Relaxed structures: CaRuCoSi2

One point defect at a time was put into CaRuCoSi2: Ca vacancy; Co interstitial. The perfect cell has 25 atoms. Its lattice was held, and the atoms relaxed.

CaRuCoSi2 (I-4m2), relaxed in PBEsol:
{"group": "I-4m2", "cell": {"a": 4.001, "c": 9.763}, "sites": [["Ca", "2a", 0, 0, 0], ["Co", "2c", 0, 0.5, 0.25], ["Ru", "2d", 0, 0.5, 0.75], ["Si", "4e", 0, 0, 0.368]]}

CaRuCoSi2 (I-4m2), relaxed in r2SCAN+rVV10:
{"group": "I-4m2", "cell": {"a": 4.016, "c": 9.779}, "sites": [["Ca", "2a", 0, 0, 0], ["Co", "2c", 0, 0.5, 0.25], ["Ru", "2d", 0, 0.5, 0.75], ["Si", "4e", 0, 0, 0.3667]]}

A neutral Ca vacancy in CaRuCoSi2 (I-4m2), 25-atom cell, relaxed in r2SCAN:
{"group": "I-4", "cell": {"a": 9.002, "c": 9.818}, "sites": [["Ca", "8g", 0.1006, 0.6988, 0.5003], ["Co", "2d", 0, 0.5, 0.75], ["Co", "8g", 0.0998, 0.2002, 0.2528], ["Ru", "2c", 0, 0.5, 0.25], ["Ru", "8g", 0.0986, 0.1983, 0.7506], ["Si", "4e", 0, 0, 0.3666], ["Si", "8g", 0.0988, 0.7019, 0.1331], ["Si", "8g", 0.1018, 0.7011, 0.8657]]}

A neutral Ca vacancy in CaRuCoSi2 (I-4m2), 25-atom cell, relaxed in PBEsol:
{"group": "I-4", "cell": {"a": 8.947, "c": 9.763}, "sites": [["Ca", "8g", 0.1001, 0.6989, 0.5004], ["Co", "2d", 0, 0.5, 0.75], ["Co", "8g", 0.0999, 0.2003, 0.253], ["Ru", "2c", 0, 0.5, 0.25], ["Ru", "8g", 0.0988, 0.1985, 0.7503], ["Si", "4e", 0, 0, 0.3685], ["Si", "8g", 0.0984, 0.7022, 0.1312], ["Si", "8g", 0.1016, 0.7017, 0.8675]]}

A neutral Ca vacancy in CaRuCoSi2 (I-4m2), 25-atom cell, relaxed in r2SCAN+rVV10:
{"group": "I-4", "cell": {"a": 8.98, "c": 9.779}, "sites": [["Ca", "8g", 0.1004, 0.6988, 0.5003], ["Co", "2d", 0, 0.5, 0.75], ["Co", "8g", 0.0998, 0.2002, 0.2528], ["Ru", "2c", 0, 0.5, 0.25], ["Ru", "8g", 0.0985, 0.1983, 0.7507], ["Si", "4e", 0, 0, 0.3673], ["Si", "8g", 0.0987, 0.702, 0.1323], ["Si", "8g", 0.1019, 0.7012, 0.8664]]}

A neutral Co interstitial in CaRuCoSi2 (I-4m2), 25-atom cell, relaxed in r2SCAN:
26
Lattice="6.0389 2.013 -4.9089 6.0389 2.013 4.9089 2.013 -6.0389 -4.9089" pbc="T T T"
Ru 8.047 -2.036 -7.411
Co 6.039 -4.021 -7.293
Ca 6.056 -1.981 -4.925
Ca 9.723 -1.955 -4.937
Co 12.078 -2.008 -4.852
Si 4.026 -4.008 -3.644
Si 12.044 -0.077 -3.587
Si 4.06 0.088 -3.587
Si 8.052 0.005 -3.493
Ru 6.039 -4.021 -2.549
Co 4.032 -1.978 -2.535
Co 8.056 -2.019 -2.457
Co 8.047 2.03 -2.457
Ru 6.037 -0.043 -2.381
Ru 10.066 0.054 -2.381
Si 2.013 -2.008 -1.461
Si 6.022 -2.105 -1.311
Si 10.073 -1.996 -1.301
Si 6.031 2.007 -1.301
Si 10.082 2.115 -1.311
Ca 0.342 -0.048 -0.028
Ca 4.008 -0.021 -0.016
Ca 8.052 0.005 -0.004
Si 6.039 2.006 1.265
Co 6.033 -0.024 2.374
Ru 8.056 2.047 2.407

A neutral Co interstitial in CaRuCoSi2 (I-4m2), 25-atom cell, relaxed in PBEsol:
26
Lattice="6.0021 2.0007 -4.8816 6.0021 2.0007 4.8816 2.0007 -6.0021 -4.8816" pbc="T T T"
Ru 7.996 -2.021 -7.362
Co 6.002 -3.996 -7.252
Ca 6.015 -1.976 -4.899
Ca 9.665 -1.957 -4.91
Co 12.004 -1.995 -4.82
Si 3.998 -3.979 -3.634
Si 11.97 -0.062 -3.577
Si 4.036 0.073 -3.577
Si 8.003 0.005 -3.53
Ru 6.002 -3.996 -2.533
Co 4.006 -1.969 -2.508
Co 8.006 -2.005 -2.452
Co 7.999 2.016 -2.452
Ru 6.009 -0.042 -2.38
Ru 9.996 0.053 -2.38
Si 2.001 -1.995 -1.402
Si 5.989 -2.084 -1.29
Si 10.008 -1.98 -1.285
Si 5.998 1.99 -1.284
Si 10.017 2.094 -1.29
Ca 0.338 -0.033 -0.029
Ca 3.989 -0.014 -0.017
Ca 8.003 0.005 -0.003
Si 6.005 1.989 1.247
Co 5.998 -0.021 2.373
Ru 8.009 2.031 2.401

A neutral Co interstitial in CaRuCoSi2 (I-4m2), 25-atom cell, relaxed in r2SCAN+rVV10:
26
Lattice="6.0241 2.008 -4.8897 6.0241 2.008 4.8897 2.008 -6.0241 -4.8897" pbc="T T T"
Ru 8.027 -2.03 -7.379
Co 6.024 -4.011 -7.264
Ca 6.04 -1.978 -4.907
Ca 9.702 -1.955 -4.918
Co 12.048 -2.003 -4.831
Si 4.015 -3.997 -3.634
Si 12.014 -0.071 -3.577
Si 4.05 0.082 -3.577
Si 8.032 0.005 -3.499
Ru 6.024 -4.011 -2.539
Co 4.022 -1.975 -2.521
Co 8.037 -2.013 -2.45
Ru 6.025 -0.042 -2.376
Ru 10.039 0.053 -2.376
Co 8.028 2.024 -2.45
Si 2.008 -2.003 -1.437
Si 6.008 -2.097 -1.301
Si 10.047 -1.99 -1.292
Si 6.017 2.001 -1.292
Si 10.056 2.107 -1.301
Ca 0.338 -0.042 -0.028
Ca 4 -0.02 -0.017
Ca 8.032 0.005 -0.004
Si 6.025 2 1.256
Co 6.019 -0.023 2.369
Ru 8.037 2.041 2.4
